BaScRhO6 (P312)

BaScRhO6 was built from BaScIrO6 (P312) by replacing Ir by Rh.

We optimised the atoms and lattice with plane-wave r2SCAN in VASP, keeping the symmetry. For comparison we relaxed it with PBEsol (GPAW) and the machine-learned potential MACE-MPA-0.

Computing times, on virtual CPUs of a shared Intel Xeon server
Method | k-points | One run
r2SCAN (VASP) | 7×7×6 | not given
r2SCAN (GPAW) | 7×7×6 | 8 min on 8 CPUs
PBEsol (GPAW) | 7×7×6 | 2.8 min on 8 CPUs
revTPSS (VASP) | 7×7×6 | not given
MACE-MPA-0 | n/a | under 1 s on 1 CPU
PBEsol+DMFT (w2dynamics) | 8×8×8 | not given
One run is the wall time to compute the 9-atom cell from scratch, at fixed geometry with those k-points, plus any analysis of its bands, orbitals and charges, which differs between methods. DMFT's k-points and times are for primitive cells, which can have fewer atoms, and one run covers its bands and all the iterations of its loop.

r2SCAN tends to overstate a metal's moments. r2SCAN often misses the gap of magnetic compounds like this one. The spins were started parallel, and another order may lie lower.

Formation energy (eV/atom): r2SCAN gives −1.920, PBEsol gives −1.746
Spin moment per atom (μB): r2SCAN gives 0.22, PBEsol gives 0.22
Volume per atom (Å³): r2SCAN gives 15.50, PBEsol gives 15.30, MACE-MPA-0 gives 16.28
Bulk modulus (GPa): MACE-MPA-0 gives 66

It has no band gap in r2SCAN, and the states at the Fermi level are mainly O p and Rh d. Local-orbital LDA in the program SIESTA disagrees on the spin moment per atom, giving 0.00 μB. The hybrid HSE06 in the program VASP has no result, as it failed a test of convergence. Dynamical mean-field theory (PBEsol+DMFT in w2dynamics; U = 4.5 eV and J = 0.67 eV on Rh d; a static U of 8 eV on O p) describes the paramagnet at 600 K. Such results depend on U and J, and some true Mott insulators stay metals. The paramagnet is a bad metal, in which d electrons of Rh scatter too strongly to form quasiparticles, so it has no mass enhancement. It has no large unscreened d moment.

At 0 K, MACE-MPA-0 finds it unstable, with imaginary vibration in a supercell of 72 atoms (down to 35i cm⁻¹).

The crystal is trigonal (P312). Its primitive cell in JSON:
{"lattice_angstrom": [[5.3381, 0.0, 0.0], [-2.6691, 4.623, 0.0], [0.0, 0.0, 5.6539]], "species": ["O", "O", "O", "O", "O", "O", "Sc", "Ba", "Rh"], "fractional": [[0.3955, 0.0262, 0.6946], [0.9738, 0.3693, 0.6946], [0.6307, 0.6045, 0.6946], [0.9738, 0.6045, 0.3054], [0.6307, 0.0262, 0.3054], [0.3955, 0.3693, 0.3054], [0.3333, 0.6667, 0.5], [0.0, 0.0, 0.0], [0.6667, 0.3333, 0.5]]}